Relaxed structures: CuF3

Biaxial strain was applied to CuF3 in the (001) plane. Positive strain is tensile. The atoms and the rest of the lattice relaxed, so that the only stress is the imposed one.

CuF3 (C2/m), spin-polarized, relaxed in r2SCAN+rVV10:
{"group": "C2/m", "cell": {"a": 4.986, "b": 8.623, "c": 4.688, "beta": 110.35}, "sites": [["Cu", "4g", 0, 0.1665, 0], ["F", "4i", 0.2148, 0, 0.2328], ["F", "8j", 0.2449, 0.1796, 0.7693]]}

CuF3 (C2/m), spin-polarized, relaxed in HSE06+D3(BJ):
{"group": "C2/m", "cell": {"a": 4.999, "b": 8.65, "c": 4.834, "beta": 110.03}, "sites": [["Cu", "4g", 0, 0.1665, 0], ["F", "4i", 0.2095, 0, 0.223], ["F", "8j", 0.245, 0.1815, 0.7784]]}

CuF3 (C2/m), -0.8% biaxial strain in the (001) plane, spin-polarized, relaxed in r2SCAN+D3(BJ):
{"group": "C2/m", "cell": {"a": 4.957, "b": 8.574, "c": 4.759, "beta": 109.97}, "sites": [["Cu", "4g", 0, 0.1665, 0], ["F", "4i", 0.2152, 0, 0.2298], ["F", "8j", 0.2457, 0.1793, 0.7717]]}

CuF3 (C2/m), -0.8% biaxial strain in the (001) plane, spin-polarized, relaxed in rVV10:
{"group": "C2/m", "cell": {"a": 5.073, "b": 8.77, "c": 4.758, "beta": 110.28}, "sites": [["Cu", "4g", 0, 0.1665, 0], ["F", "4i", 0.2166, 0, 0.2358], ["F", "8j", 0.2452, 0.1788, 0.7668]]}

CuF3 (C2/m), -0.8% biaxial strain in the (001) plane, spin-polarized, relaxed in r2SCAN+rVV10:
{"group": "C2/m", "cell": {"a": 4.946, "b": 8.555, "c": 4.708, "beta": 110.14}, "sites": [["Cu", "4g", 0, 0.1665, 0], ["F", "4i", 0.2169, 0, 0.2328], ["F", "8j", 0.2455, 0.1788, 0.7691]]}

CuF3 (C2/m), -0.8% biaxial strain in the (001) plane, spin-polarized, relaxed in HSE06+D3(BJ):
{"group": "C2/m", "cell": {"a": 4.959, "b": 8.581, "c": 4.851, "beta": 109.88}, "sites": [["Cu", "4g", 0, 0.1665, 0], ["F", "4i", 0.2118, 0, 0.2232], ["F", "8j", 0.2455, 0.1806, 0.7781]]}

CuF3 (C2/m), -1.6% biaxial strain in the (001) plane, spin-polarized, relaxed in r2SCAN+D3(BJ):
{"group": "C2/m", "cell": {"a": 4.917, "b": 8.505, "c": 4.779, "beta": 109.79}, "sites": [["Cu", "4g", 0, 0.1665, 0], ["F", "4i", 0.2175, 0, 0.2299], ["F", "8j", 0.2464, 0.1784, 0.7715]]}

CuF3 (C2/m), -1.6% biaxial strain in the (001) plane, spin-polarized, relaxed in rVV10:
{"group": "C2/m", "cell": {"a": 5.033, "b": 8.699, "c": 4.779, "beta": 110.07}, "sites": [["Cu", "4g", 0, 0.1665, 0], ["F", "4i", 0.2189, 0, 0.2358], ["F", "8j", 0.2459, 0.1779, 0.7665]]}

CuF3 (C2/m), -1.6% biaxial strain in the (001) plane, spin-polarized, relaxed in r2SCAN+rVV10:
{"group": "C2/m", "cell": {"a": 4.906, "b": 8.486, "c": 4.726, "beta": 109.95}, "sites": [["Cu", "4g", 0, 0.1665, 0], ["F", "4i", 0.2193, 0, 0.2328], ["F", "8j", 0.2462, 0.1778, 0.7688]]}

CuF3 (C2/m), -1.6% biaxial strain in the (001) plane, spin-polarized, relaxed in HSE06+D3(BJ):
{"group": "C2/m", "cell": {"a": 4.919, "b": 8.512, "c": 4.867, "beta": 109.74}, "sites": [["Cu", "4g", 0, 0.1665, 0], ["F", "4i", 0.2142, 0, 0.2235], ["F", "8j", 0.2461, 0.1796, 0.7777]]}

CuF3 (C2/m), -2.4% biaxial strain in the (001) plane, spin-polarized, relaxed in r2SCAN+D3(BJ) (doubtful):
{"group": "C2/m", "cell": {"a": 4.877, "b": 8.436, "c": 4.799, "beta": 109.6}, "sites": [["Cu", "4g", 0, 0.1665, 0], ["F", "4i", 0.2199, 0, 0.23], ["F", "8j", 0.247, 0.1774, 0.7712]]}

CuF3 (C2/m), -2.4% biaxial strain in the (001) plane, spin-polarized, relaxed in rVV10:
{"group": "C2/m", "cell": {"a": 4.992, "b": 8.629, "c": 4.799, "beta": 109.85}, "sites": [["Cu", "4g", 0, 0.1665, 0], ["F", "4i", 0.2211, 0, 0.2359], ["F", "8j", 0.2466, 0.177, 0.7663]]}

CuF3 (C2/m), -2.4% biaxial strain in the (001) plane, spin-polarized, relaxed in r2SCAN+rVV10:
{"group": "C2/m", "cell": {"a": 4.866, "b": 8.417, "c": 4.745, "beta": 109.76}, "sites": [["Cu", "4g", 0, 0.1665, 0], ["F", "4i", 0.2217, 0, 0.233], ["F", "8j", 0.2468, 0.1768, 0.7685]]}

CuF3 (C2/m), -2.4% biaxial strain in the (001) plane, spin-polarized, relaxed in HSE06+D3(BJ):
{"group": "C2/m", "cell": {"a": 4.879, "b": 8.442, "c": 4.88, "beta": 109.52}, "sites": [["Cu", "4g", 0, 0.1666, 0], ["F", "4i", 0.2163, 0, 0.2239], ["F", "8j", 0.2468, 0.1787, 0.7772]]}

CuF3 (C2/m), -2.4% biaxial strain in the (001) plane, other dimensions held, spin-polarized, relaxed in r2SCAN+D3(BJ):
{"group": "C2/m", "cell": {"a": 4.877, "b": 8.436, "c": 4.728, "beta": 109.72}, "sites": [["Cu", "4g", 0, 0.1665, 0], ["F", "4i", 0.2206, 0, 0.2333], ["F", "8j", 0.247, 0.1771, 0.7684]]}

CuF3 (C2/m), -2.4% biaxial strain in the (001) plane, other dimensions held, spin-polarized, relaxed in rVV10:
{"group": "C2/m", "cell": {"a": 4.992, "b": 8.629, "c": 4.725, "beta": 110.05}, "sites": [["Cu", "4g", 0, 0.1665, 0], ["F", "4i", 0.2222, 0, 0.2394], ["F", "8j", 0.2466, 0.1765, 0.7635]]}

CuF3 (C2/m), -2.4% biaxial strain in the (001) plane, other dimensions held, spin-polarized, relaxed in r2SCAN+rVV10:
{"group": "C2/m", "cell": {"a": 4.866, "b": 8.417, "c": 4.674, "beta": 109.9}, "sites": [["Cu", "4g", 0, 0.1665, 0], ["F", "4i", 0.2224, 0, 0.2364], ["F", "8j", 0.2469, 0.1765, 0.7657]]}

CuF3 (C2/m), -2.4% biaxial strain in the (001) plane, other dimensions held, spin-polarized, relaxed in HSE06+D3(BJ):
{"group": "C2/m", "cell": {"a": 4.879, "b": 8.442, "c": 4.821, "beta": 109.6}, "sites": [["Cu", "4g", 0, 0.1665, 0], ["F", "4i", 0.2171, 0, 0.2262], ["F", "8j", 0.2468, 0.1785, 0.7749]]}
